Relaxed structures: Sr2SnF8

In Sr2SnF8, every Sr atom was replaced by Ca or Pb. Each began in the structure of Sr2SnF8, and the atoms and the lattice relaxed within its symmetry.

Sr2SnF8 (C2/m), relaxed in LDA (GPAW):
{"group": "C2/m", "cell": {"a": 9.976, "b": 7.508, "c": 4.617, "beta": 109.35}, "sites": [["F", "4i", 0.0904, 0.5, 0.8108], ["F", "4i", 0.1182, 0, 0.7454], ["F", "8j", 0.131, 0.1796, 0.257], ["Sn", "2a", 0, 0, 0], ["Sr", "4i", 0.1605, 0.5, 0.3618]]}

Sr2SnF8 (C2/m), relaxed in MS-B86bl (VASP):
{"group": "C2/m", "cell": {"a": 10.362, "b": 7.866, "c": 4.825, "beta": 109.02}, "sites": [["F", "4i", 0.0886, 0.5, 0.8056], ["F", "4i", 0.1204, 0, 0.7589], ["F", "8j", 0.1254, 0.1764, 0.2533], ["Sn", "2a", 0, 0, 0], ["Sr", "4i", 0.1586, 0.5, 0.3547]]}

Ca2SnF8 (C2/m), relaxed in PBEsol (our DFT code):
{"group": "C2/m", "cell": {"a": 9.65, "b": 7.342, "c": 4.532, "beta": 108.5}, "sites": [["Ca", "4i", 0.1541, 0.5, 0.354], ["F", "4i", 0.0886, 0.5, 0.8044], ["F", "4i", 0.1268, 0, 0.7416], ["F", "8j", 0.1351, 0.187, 0.2591], ["Sn", "2a", 0, 0, 0]]}

Ca2SnF8 (C2/m), relaxed in LDA (GPAW):
{"group": "C2/m", "cell": {"a": 9.484, "b": 7.186, "c": 4.438, "beta": 108.84}, "sites": [["Ca", "4i", 0.1559, 0.5, 0.3593], ["F", "4i", 0.0899, 0.5, 0.8083], ["F", "4i", 0.1248, 0, 0.7352], ["F", "8j", 0.1385, 0.1874, 0.2594], ["Sn", "2a", 0, 0, 0]]}

Ca2SnF8 (C2/m), relaxed in MS-B86bl (VASP):
{"group": "C2/m", "cell": {"a": 9.868, "b": 7.509, "c": 4.648, "beta": 108.22}, "sites": [["Ca", "4i", 0.1541, 0.5, 0.3503], ["F", "4i", 0.0885, 0.5, 0.802], ["F", "4i", 0.1273, 0, 0.7496], ["F", "8j", 0.1307, 0.1847, 0.2572], ["Sn", "2a", 0, 0, 0]]}

Pb2SnF8 (C2/m), relaxed in PBEsol (our DFT code):
{"group": "C2/m", "cell": {"a": 10.443, "b": 7.717, "c": 4.789, "beta": 108.89}, "sites": [["F", "4i", 0.0822, 0.5, 0.8133], ["F", "4i", 0.1203, 0, 0.7616], ["F", "8j", 0.1209, 0.1815, 0.2514], ["Pb", "4i", 0.156, 0.5, 0.344], ["Sn", "2a", 0, 0, 0]]}

Pb2SnF8 (C2/m), relaxed in r2SCAN (our DFT code):
{"group": "C2/m", "cell": {"a": 10.483, "b": 7.709, "c": 4.792, "beta": 108.77}, "sites": [["F", "4i", 0.0816, 0.5, 0.8159], ["F", "4i", 0.1198, 0, 0.763], ["F", "8j", 0.1188, 0.1814, 0.2494], ["Pb", "4i", 0.1563, 0.5, 0.3445], ["Sn", "2a", 0, 0, 0]]}

Pb2SnF8 (C2/m), relaxed in LDA (GPAW):
{"group": "C2/m", "cell": {"a": 10.267, "b": 7.565, "c": 4.661, "beta": 108.84}, "sites": [["F", "4i", 0.0827, 0.5, 0.8137], ["F", "4i", 0.1185, 0, 0.7526], ["F", "8j", 0.1228, 0.1827, 0.2514], ["Pb", "4i", 0.1578, 0.5, 0.3521], ["Sn", "2a", 0, 0, 0]]}

Pb2SnF8 (C2/m), relaxed in MS-B86bl (VASP):
{"group": "C2/m", "cell": {"a": 10.632, "b": 7.824, "c": 4.973, "beta": 108.51}, "sites": [["F", "4i", 0.081, 0.5, 0.8191], ["F", "4i", 0.1228, 0, 0.7745], ["F", "8j", 0.1161, 0.1808, 0.2468], ["Pb", "4i", 0.1535, 0.5, 0.3247], ["Sn", "2a", 0, 0, 0]]}

Ca2SnF8 (C2/m), held on the lattice of Sr2SnF8, relaxed in HSE06 (our DFT code):
{"group": "C2/m", "cell": {"a": 10.194, "b": 7.714, "c": 4.748, "beta": 109.05}, "sites": [["Ca", "4i", 0.1509, 0.5, 0.328], ["F", "4i", 0.0812, 0.5, 0.8045], ["F", "4i", 0.1296, 0, 0.773], ["F", "8j", 0.1229, 0.1807, 0.2584], ["Sn", "2a", 0, 0, 0]]}

Ca2SnF8 (C2/m), held on the lattice of Sr2SnF8, relaxed in PBEsol (our DFT code):
{"group": "C2/m", "cell": {"a": 10.141, "b": 7.672, "c": 4.705, "beta": 109.29}, "sites": [["Ca", "4i", 0.1511, 0.5, 0.3309], ["F", "4i", 0.081, 0.5, 0.8055], ["F", "4i", 0.1299, 0, 0.7681], ["F", "8j", 0.1259, 0.1824, 0.2621], ["Sn", "2a", 0, 0, 0]]}

Ca2SnF8 (C2/m), held on the lattice of Sr2SnF8, relaxed in r2SCAN (our DFT code):
{"group": "C2/m", "cell": {"a": 10.152, "b": 7.664, "c": 4.724, "beta": 109.25}, "sites": [["Ca", "4i", 0.1524, 0.5, 0.3363], ["F", "4i", 0.0823, 0.5, 0.8045], ["F", "4i", 0.1285, 0, 0.768], ["F", "8j", 0.1256, 0.1815, 0.2609], ["Sn", "2a", 0, 0, 0]]}

Ca2SnF8 (C2/m), held on the lattice of Sr2SnF8, relaxed in LDA (GPAW):
{"group": "C2/m", "cell": {"a": 9.976, "b": 7.509, "c": 4.617, "beta": 109.37}, "sites": [["Ca", "4i", 0.1532, 0.5, 0.3424], ["F", "4i", 0.083, 0.5, 0.8047], ["F", "4i", 0.1286, 0, 0.7628], ["F", "8j", 0.1286, 0.1827, 0.2648], ["Sn", "2a", 0, 0, 0]]}

Ca2SnF8 (C2/m), held on the lattice of Sr2SnF8, relaxed in MS-B86bl (VASP):
{"group": "C2/m", "cell": {"a": 10.362, "b": 7.867, "c": 4.826, "beta": 109.01}, "sites": [["Ca", "4i", 0.1509, 0.5, 0.327], ["F", "4i", 0.0813, 0.5, 0.8041], ["F", "4i", 0.1299, 0, 0.7745], ["F", "8j", 0.1222, 0.1799, 0.2572], ["Sn", "2a", 0, 0, 0]]}
